Cubic ZrPdAgTl from first principles

ZrPdAgTl was modelled from ZrPdAuIn (F-43m) by replacing In by Tl, then replacing Au by Ag.

Method
We optimised the atoms and lattice with plane-wave r2SCAN in VASP, keeping the symmetry. We then ran RPA@r2SCAN (VASP) on the result. For comparison we relaxed it with PBEsol (Quantum ESPRESSO) and the machine-learned potential SevenNet-0.

Computing times, on virtual CPUs of a shared Intel Xeon server
Method | k-points | One run
r2SCAN (VASP) | 10×10×10 | not given
r2SCAN (GPAW) | 10×10×10 | 5.3 min on 2 CPUs
PBEsol (Quantum ESPRESSO) | 10×10×10 | not given
LAK (VASP) | 10×10×10 | not given
OFR2 (VASP) | 10×10×10 | not given
RPA@r2SCAN (VASP) | n/a | not given
SevenNet-0 | n/a | under 1 s on 1 CPU
One run is the wall time to compute the 4-atom cell from scratch, at fixed geometry with those k-points, plus any analysis of its bands, orbitals and charges, which differs between methods. The RPA's time for a cell covers about twenty starts of its program, on the primitive cell and several k-meshes, which count as one run.

A machine-learned potential finds that this structure, once disturbed, distorts and gains at least 12 meV per atom. The RPA's numerical error is about 5 meV per atom in a crystal with a clear gap and 15 in one without, or at times three times that, so it doesn't resolve smaller differences. The Fermi velocity is from interpolated bands, which at times puts it 10 to 20% too low. The density of states is a broadened average over interpolated bands, and can be 20% or more from the value at the Fermi level itself.

Structure
The crystal is cubic (F-43m). Its primitive cell in POSCAR format:
ZrPdAgTl
1.0
-4.7455 0 0
-2.3728 -4.1098 0
-2.3728 -1.3699 3.8747
Zr Pd Tl Ag
1 1 1 1
Direct
0 0 0
0.75 0.75 0.75
0.5 0.5 0.5
0.25 0.25 0.25

Stability
At 0 K, SevenNet-0 finds almost no stiffness against one strain.

Properties
Formation energy (eV/atom): r2SCAN gives −0.262, PBEsol gives −0.291, RPA@r2SCAN gives −0.294, SevenNet-0 gives −0.222
Volume per atom (Å³): r2SCAN gives 18.89, PBEsol gives 18.39, SevenNet-0 gives 19.44
Density of states at E_F (states/eV per atom): r2SCAN gives 0.37, PBEsol gives 0.38
Mean Fermi velocity (10⁵ m/s): r2SCAN gives 5.4, PBEsol gives 5.2

It has no band gap in r2SCAN.